Hexagonal Zr3Au4Pb2 from first principles

Zr3Au4Pb2 was derived from Zr3Cu4Ge2 (P-62m) by replacing Ge by Pb, then replacing Cu by Au.

Structure relaxed by PBEsol in the program VASP. Relaxed separately: the machine-learned potential SevenNet-l3i5.

Computing times, on virtual CPUs of a shared server
Method | k-points | One run
PBEsol (VASP) | 6×6×8 | 2.9 min on 2 CPUs
SevenNet-l3i5 | n/a | under 1 s on 1 CPU
One run is the wall time to compute the 9-atom cell from scratch, at fixed geometry with those k-points, plus any analysis of its bands, orbitals and charges, which differs between methods.

The cell's proportions changed by 56% as it relaxed. The density of states is a broadened average over interpolated bands, and can be 20% or more from the value at the Fermi level itself. The orbitals' densities at the program's own Fermi level add up to more than the PBEsol density of states. Two such values in three are over 10% too low, and some by half. A review of the runs doubts the density of states, as the average over energy may be centred away from the program's own Fermi level.

data_Zr3Au4Pb2
_symmetry_space_group_name_H-M 'P-62m'
_symmetry_Int_Tables_number 189
_cell_length_a 7.997
_cell_length_b 7.997
_cell_length_c 3.246
_cell_angle_alpha 90
_cell_angle_beta 90
_cell_angle_gamma 120
loop_
_atom_site_label
_atom_site_fract_x
_atom_site_fract_y
_atom_site_fract_z
Au1 0 0 0.5
Au2 0 0.2909 0
Pb1 0.3333 0.6667 0
Zr1 0 0.6469 0.5

At 0 K, SevenNet-l3i5 finds it unstable against strain.

Method | Formation energy (eV/atom) | Volume per atom (Å³) | Density of states within 0.4 eV of E_F (states/eV per atom)
PBEsol | −0.296 | 19.97 | 0.48
SevenNet-l3i5 | −0.211 | 21.19 | n/a

It has no band gap in PBEsol, and the states at the Fermi level are mainly Zr d. The force field EAM has no result, as it relaxes the crystal to another structure.